Orthorhombic In3Al2As5 from first principles

This crystal was derived from In3Al2P5 (Imm2; itself made from InP by substitution) by replacing P by As.

How was it computed?
Quantum ESPRESSO relaxed the cell in PBEsol, with GBRV 1.5 ultrasoft PBEsol pseudopotentials, cutoffs of 50 Ry for the orbitals and 400 Ry for the density, and Gaussian smearing of 0.02 eV. That geometry also served for the hybrid HSEsol (our DFT code). A copy was also relaxed with the machine-learned potential MACE-MPA-0.

Computing times, on virtual CPUs of a shared Intel Xeon (Granite Rapids) server
Method | k-points | One run
PBEsol (Quantum ESPRESSO) | 6×6×6 | not given
r2SCAN (our DFT code) | 6×6×6 | 3.1 min on 1 CPU
HSEsol (our DFT code) | 3×3×3 | 6.2 min on 1 CPU
MACE-MPA-0 | n/a | under 1 s on 1 CPU
One run is the wall time to compute the 10-atom cell from scratch, at fixed geometry with those k-points, plus any analysis of its bands, orbitals and charges, which differs between methods.

Where are the atoms?
The crystal is orthorhombic (Imm2). Its primitive cell in POSCAR format:
In3Al2As5
1.0
2.0932 10.4544 -2.957
-2.0932 -10.4544 -2.957
-2.0932 10.4544 2.957
Al As In
2 5 3
Direct
0.402 0.9996 0.4023
0.5973 0.9996 0.5977
0.9297 0.2355 0.6942
0.5413 0.2355 0.3058
0.1731 0.2729 0.9002
0.7329 0.2329 0.5
0.3728 0.2729 0.0998
0.1991 0.9999 0.1992
0.8007 0.9999 0.8008
0.001 0.001 0

What is known of its stability?
At 0 K, PBEsol in our DFT code finds no imaginary vibration at the zone centre.

What does the calculation predict?
Property | Method and value
Band gap (eV) | PBEsol gives 0.39, HSEsol gives 1.20
Formation energy (eV/atom) | PBEsol gives −0.286, MACE-MPA-0 gives −0.327
Volume per atom (Å³) | PBEsol gives 25.88, MACE-MPA-0 gives 26.93
Bulk modulus (GPa) | MACE-MPA-0 gives 61

In PBEsol the gap is direct; the valence edge is mainly As p; the conduction edge is mainly In s, As s and Al s. r2SCAN in our DFT code disagrees on the formation energy, giving −0.480 eV/atom. The tight-binding model GFN1-xTB has no result, as it failed a test of convergence.